VMnAl (I4mm)

VMnAl was derived from CrMnAl (I4mm) by replacing Cr by V.

How was it computed?
r2SCAN: meta-GGA DFT (our DFT code), gave the structure
HSE06: hybrid DFT (our DFT code), relaxed for itself
PBEsol: plane-wave DFT (our DFT code), relaxed for itself

Computing times, on virtual CPUs of a shared AMD EPYC server
Method | k-points | One run
r2SCAN (our DFT code) | 13×13×13 | 49 s on 1 CPU
r2SCAN (VASP) | 13×13×13 | not given
PBEsol (our DFT code) | 13×13×13 | 29 s on 1 CPU
LAK (VASP) | 13×13×13 | not given
TM (VASP) | 13×13×13 | not given
HSE06 (our DFT code) | 11×11×11 | 46 s on 4 CPUs
HISS (our DFT code) | 11×11×11 | 39 s on 4 CPUs
RPA@r2SCAN (VASP) | n/a | not given
One run is the wall time to compute the 3-atom cell from scratch, at fixed geometry with those k-points, plus any analysis of its bands, orbitals and charges, which differs between methods. The RPA's time for a cell covers about twenty starts of its program, on the primitive cell and several k-meshes, which count as one run.

The properties listed below are for a state with no moment on Mn. The formation energy's elemental references include antiferromagnetic fcc Mn. HSE06 tends to make a metal's bands too wide and its moments too large, so a GGA is often nearer to measurement. The density of states is a broadened average over interpolated bands, and can be 20% or more from the value at the Fermi level itself.

What does the calculation predict?
Property | Method and value
Formation energy (eV/atom) | r2SCAN gives −0.209, HSE06 gives 0.201, PBEsol gives −0.311
Volume per atom (Å³) | r2SCAN gives 12.61, HSE06 gives 12.48, PBEsol gives 12.45
Bulk modulus (GPa) | HSE06 gives 195, PBEsol gives 190
Density of states at E_F (states/eV per atom) | r2SCAN gives 0.88, HSE06 gives 0.61, PBEsol gives 0.92
Shear modulus (GPa) | HSE06 gives 126, PBEsol gives 98
Debye temperature from elasticity (K) | HSE06 gives 659, PBEsol gives 584

It has no band gap in r2SCAN, and the states at the Fermi level are mainly V d and Mn d. It has none in HSE06 or HISS either.

What is known of its stability?
At 0 K, r2SCAN finds no imaginary vibration at the zone centre. The RPA's numerical error is about 5 meV per atom in a crystal with a clear gap and 15 in one without, or at times three times that, so it doesn't resolve smaller differences. Its formation energies count from magnetic elements whose own energies can be 0.1 to 0.2 eV per atom off. In RPA@r2SCAN (VASP), at the r2SCAN geometry, this crystal's formation energy from the elements is −0.291 eV/atom.

Where are the atoms?
The crystal is tetragonal (I4mm). Its primitive cell in extended XYZ format, in Å:
3
Lattice="0 -2.9425 0 -2.9425 0 0 1.4713 -1.4713 -4.3681" pbc="T T T"
Al 0 -2.943 -2.734
V 0 -2.943 -0.044
Mn -1.471 -1.471 -1.201